Crystal record: Ta3V3AsP5 (Cm)

This crystal was built from Ta3Nb3AsP5 (Cm; itself made from NbP by substitution) by replacing Nb by V.

How was it computed?
The geometry is from PBEsol (VASP, 500 eV cutoff) under symmetry constraints. Values from the machine-learned potential MACE-MPA-0 follow a separate relaxation.

Computing times, on virtual CPUs of a shared server
Method | k-points | One run
PBEsol (VASP) | 9×9×3 | 3.2 min on 8 CPUs
MACE-MPA-0 | n/a | 1.3 s on 1 CPU
One run is the wall time to compute the 12-atom cell from scratch, at fixed geometry with those k-points, plus any analysis of its bands, orbitals and charges, which differs between methods.

The density of states is a broadened average over interpolated bands, and can be 20% or more from the value at the Fermi level itself. The formation energy's elemental references include orthorhombic P.

Where are the atoms?
Monoclinic, Cm (No. 8), with a = 11.479 Å, b = 3.248 Å, c = 9.748 Å, β = 106.5°
P 2a (0.9186, 0, 0.974), 2a (0.6728, 0, 0.067), 2a (0.6663, 0, 0.710), 2a (0.9127, 0, 0.313), 2a (0.6705, 0, 0.394)
As 2a (0.9139, 0, 0.627)
V 2a (0.5018, 0, 0.493), 2a (0.2451, 0, 0.578), 2a (0.2499, 0, 0.256)
Ta 2a (0.5039, 0, 0.836), 2a (0.2487, 0, 0.914), 2a (0.5000, 0, 0.173)

What does the calculation predict?
Method | Formation energy (eV/atom) | Volume per atom (Å³) | Bulk modulus (GPa) | Density of states within 0.4 eV of E_F (states/eV per atom)
PBEsol | −0.878 | 14.52 | n/a | 0.33
MACE-MPA-0 | −0.763 | 14.77 | 192 | n/a

It has no band gap in PBEsol, and the states at the Fermi level are mainly V d and Ta d.

What is known of its stability?
At 0 K, MACE-MPA-0 finds no imaginary vibration in a supercell of 24 atoms.